Crystal record: Ti2Zr4B3C (C2)

Ti2Zr4B3C was modelled from HfZr2C2 (Immm) by replacing 75% of the C by B in an ordered pattern, then replacing Hf by Ti.

How was it computed?
We optimised the atoms and lattice with plane-wave r2SCAN in our DFT code, keeping the symmetry. For comparison we relaxed it with the hybrid HSE06 (our DFT code) and PBEsol (our DFT code).

Computing times, on virtual CPUs of a shared AMD EPYC server
Method | k-points | One run
r2SCAN (our DFT code) | 7×7×6 | 2.2 min on 1 CPU
PBEsol (our DFT code) | 7×7×6 | 72 s on 1 CPU
r2SCAN+SOC (our DFT code) | 7×7×6 | 2.8 min on 2 CPUs
TM (VASP) | 7×7×6 | not given
HSE06 (our DFT code) | 7×7×6 | 94 s on 6 CPUs
One run is the wall time to compute the 10-atom cell from scratch, at fixed geometry with those k-points, plus any analysis of its bands, orbitals and charges, which differs between methods.

The formation energy's elemental references include diamond-cubic C. HSE06 tends to make a metal's bands too wide and its moments too large, so a GGA is often nearer to measurement. The density of states is a broadened average over interpolated bands, and can be 20% or more from the value at the Fermi level itself.

Where are the atoms?
The crystal is monoclinic (C2). Its primitive cell in fractional coordinates:
a, b, c = 5.714, 5.714, 5.816 Å; α, β, γ = 100.89°, 79.11°, 61.16°
B 0.0962 0.5962 0.75
B 0.5942 0.0942 0.25
B 0.405 0.905 0.75
C 0.909 0.409 0.25
Zr 0.161 0.1731 0.4948
Zr 0.6731 0.661 0.0052
Zr 0.3222 0.3297 0.0026
Zr 0.8297 0.8222 0.4974
Ti 0.996 0.0138 0.0075
Ti 0.5138 0.496 0.4925

What does the calculation predict?
Formation energy (eV/atom): r2SCAN gives −0.512, HSE06 gives −0.526, PBEsol gives −0.450
Volume per atom (Å³): r2SCAN gives 15.45, HSE06 gives 15.24, PBEsol gives 14.99
Bulk modulus (GPa): PBEsol gives 145
Density of states at E_F (states/eV per atom): r2SCAN gives 0.50, HSE06 gives 0.34, PBEsol gives 0.59
Shear modulus (GPa): PBEsol gives 74
Debye temperature from elasticity (K): PBEsol gives 489

It has no band gap in r2SCAN, and the states at the Fermi level are mainly Zr d and Ti d. It has none in HSE06 either.

What is known of its stability?
At 0 K, r2SCAN finds no imaginary vibration at the zone centre.